NiGa2 (P4/mmm)

This crystal was modelled from CoSn2 (I4/mcm) by replacing Sn by Ga, then replacing Co by Ni.

Method
VASP relaxed the cell in r2SCAN, with PBE PAW potentials (Ni, Ga_d), a 500 eV cutoff, Gaussian smearing of 0.1 eV. That geometry also served for the hybrid HSE06 (VASP). A copy was also relaxed with PBEsol (GPAW).

Computing times, on virtual CPUs of a shared AMD EPYC server
Method | k-points | One run
r2SCAN (VASP) | 10×10×15 | not given
r2SCAN (GPAW) | 10×10×15 | 2.2 min on 2 CPUs
PBEsol (GPAW) | 10×10×15 | 58 s on 2 CPUs
SCAN (VASP) | 10×10×15 | not given
HSE06 (VASP) | 8×8×12 | not given
RPA@PBEsol (VASP) | n/a | not given
One run is the wall time to compute the 3-atom cell from scratch, at fixed geometry with those k-points, plus any analysis of its bands, orbitals and charges, which differs between methods. HSE06 (VASP) takes its exact exchange from every second k-point along each axis. The RPA's time for a cell covers about twenty starts of its program, on the primitive cell and several k-meshes, which count as one run.

A machine-learned potential finds that this structure, once disturbed, distorts and gains at least 24 meV per atom. The properties listed below are for a state with no moment on Ni. The Fermi velocity is from interpolated bands, which at times puts it 10 to 20% too low. HSE06 tends to make a metal's bands too wide and its moments too large, so a GGA is often nearer to measurement. The density of states is a broadened average over interpolated bands, and can be 20% or more from the value at the Fermi level itself.

Structure
data_NiGa2
_symmetry_space_group_name_H-M 'P4/mmm'
_symmetry_Int_Tables_number 123
_cell_length_a 4.098
_cell_length_b 4.098
_cell_length_c 2.666
_cell_angle_alpha 90
_cell_angle_beta 90
_cell_angle_gamma 90
loop_
_atom_site_label
_atom_site_fract_x
_atom_site_fract_y
_atom_site_fract_z
Ni1 0 0 0.5
Ga1 0 0.5 0

Stability
At 0 K, PBEsol finds no imaginary vibration at the zone centre, though the machine-learned potential MACE-MPA-0 finds it unstable, with imaginary vibration in a supercell of 48 atoms (down to 36i cm⁻¹). The RPA's numerical error is about 5 meV per atom in a crystal with a clear gap and 15 in one without (40 in a magnetic metal), or at times three times that, so it doesn't resolve smaller differences. Its formation energies count from magnetic elements whose own energies can be 0.1 to 0.2 eV per atom off. In RPA@PBEsol (VASP), at the r2SCAN geometry and so with some strain energy, this crystal's formation energy from the elements is −0.273 eV/atom.

Properties
Property | Method and value
Formation energy (eV/atom) | r2SCAN gives −0.281, PBEsol gives −0.309
Volume per atom (Å³) | r2SCAN gives 14.93, PBEsol gives 14.93
Density of states at E_F (states/eV per atom) | r2SCAN gives 0.46, HSE06 gives 0.34, PBEsol gives 0.48
Highest phonon at Γ (cm⁻¹) | PBEsol gives 278
Mean Fermi velocity (10⁵ m/s) | r2SCAN gives 7.0, HSE06 gives 9.7, PBEsol gives 6.7

It has no band gap in r2SCAN, and the states at the Fermi level are mainly Ni d and Ga p. It has none in HSE06 either.